Computed properties of Pd4ZnSi (P-6m2)

This crystal was modelled from Ni4ZnPb (P-6m2; itself made from Ni2In by substitution) by replacing Ni by Pd, then replacing Pb by Si.

Method
r2SCAN: meta-GGA DFT (our DFT code), gave the structure
PBE: plane-wave DFT (VASP), relaxed for itself
PET-OMat-S: machine-learned potential, relaxed for itself

Computing times, on virtual CPUs of a shared Intel Xeon (Granite Rapids) server
Method | k-points | One run
r2SCAN (our DFT code) | 9×9×7 | 96 s on 1 CPU
r2SCAN (VASP) | 9×9×7 | not given
PBE (VASP) | 9×9×7 | not given
r2SCAN+SOC (our DFT code) | 9×9×7 | 6.7 min on 1 CPU
PET-OMat-S | n/a | under 1 s on 1 CPU
One run is the wall time to compute the 6-atom cell from scratch, at fixed geometry with those k-points, plus any analysis of its bands, orbitals and charges, which differs between methods.

A machine-learned potential finds that this structure, once disturbed, distorts and gains at least 86 meV per atom. The density of states is a broadened average over interpolated bands, and can be 20% or more from the value at the Fermi level itself.

Structure
The crystal is hexagonal, P-6m2 (No. 187), with a = 4.242 Å, c = 5.456 Å. Its sites are Pd 2g (0, 0, 0.253), 1f (2/3, 1/3, 1/2), 1c (1/3, 2/3, 0); Zn 1e (2/3, 1/3, 0); Si 1d (1/3, 2/3, 1/2).

Properties
Formation energy (eV/atom): r2SCAN gives −0.488, PBE gives −0.475, PET-OMat-S gives −0.492
Volume per atom (Å³): r2SCAN gives 14.17, PBE gives 14.58, PET-OMat-S gives 14.57
Density of states at E_F (states/eV per atom): r2SCAN gives 0.35, PBE gives 0.38

It has no band gap in r2SCAN.

Stability
At 0 K, PET-OMat-S finds it unstable, with imaginary vibration at the zone centre (down to 54i cm⁻¹).